Relaxed structures: W2Mo2S5Se3

In W2Mo2S5Se3, every W atom was replaced by V or Nb. Each began in the structure of W2Mo2S5Se3, and the atoms and the lattice relaxed within its symmetry.

W2Mo2S5Se3 (P3m1), relaxed in PBE+D3(BJ) (VASP):
{"group": "P3m1", "cell": {"a": 3.198, "c": 24.704}, "sites": [["Mo", "1a", 0, 0, 0.8731], ["Mo", "1b", "1/3", "2/3", 0.63], ["S", "1a", 0, 0, 0.0536], ["S", "1a", 0, 0, 0.5673], ["S", "1a", 0, 0, 0.6927], ["S", "1b", "1/3", "2/3", 0.8105], ["S", "1b", "1/3", "2/3", 0.9358], ["Se", "1a", 0, 0, 0.1861], ["Se", "1b", "1/3", "2/3", 0.3087], ["Se", "1b", "1/3", "2/3", 0.4478], ["W", "1a", 0, 0, 0.3782], ["W", "1b", "1/3", "2/3", 0.1162]]}

V2Mo2S5Se3 (P3m1), spin-polarized, relaxed in PBE+D3(BJ) (VASP):
{"group": "P3m1", "cell": {"a": 3.191, "c": 24.316}, "sites": [["Mo", "1a", 0, 0, 0.8758], ["Mo", "1b", "1/3", "2/3", 0.6288], ["S", "1a", 0, 0, 0.0573], ["S", "1a", 0, 0, 0.565], ["S", "1a", 0, 0, 0.6926], ["S", "1b", "1/3", "2/3", 0.812], ["S", "1b", "1/3", "2/3", 0.9395], ["Se", "1a", 0, 0, 0.1842], ["Se", "1b", "1/3", "2/3", 0.3094], ["Se", "1b", "1/3", "2/3", 0.4432], ["V", "1a", 0, 0, 0.3762], ["V", "1b", "1/3", "2/3", 0.1158]]}

Nb2Mo2S5Se3 (P3m1), relaxed in PBE+D3(BJ) (VASP):
{"group": "P3m1", "cell": {"a": 3.264, "c": 24.535}, "sites": [["Mo", "1a", 0, 0, 0.8733], ["Mo", "1b", "1/3", "2/3", 0.6307], ["Nb", "1a", 0, 0, 0.3782], ["Nb", "1b", "1/3", "2/3", 0.1149], ["S", "1a", 0, 0, 0.0516], ["S", "1a", 0, 0, 0.5684], ["S", "1a", 0, 0, 0.6929], ["S", "1b", "1/3", "2/3", 0.8111], ["S", "1b", "1/3", "2/3", 0.9356], ["Se", "1a", 0, 0, 0.1867], ["Se", "1b", "1/3", "2/3", 0.3072], ["Se", "1b", "1/3", "2/3", 0.4493]]}

V2Mo2S5Se3 (P3m1), held on the lattice of W2Mo2S5Se3, spin-polarized, relaxed in PBE+D3(BJ) (VASP):
{"group": "P3m1", "cell": {"a": 3.198, "c": 24.708}, "sites": [["Mo", "1a", 0, 0, 0.8759], ["Mo", "1b", "1/3", "2/3", 0.6289], ["S", "1a", 0, 0, 0.0579], ["S", "1a", 0, 0, 0.5662], ["S", "1a", 0, 0, 0.6917], ["S", "1b", "1/3", "2/3", 0.8131], ["S", "1b", "1/3", "2/3", 0.9386], ["Se", "1a", 0, 0, 0.183], ["Se", "1b", "1/3", "2/3", 0.3105], ["Se", "1b", "1/3", "2/3", 0.4422], ["V", "1a", 0, 0, 0.3763], ["V", "1b", "1/3", "2/3", 0.1155]]}
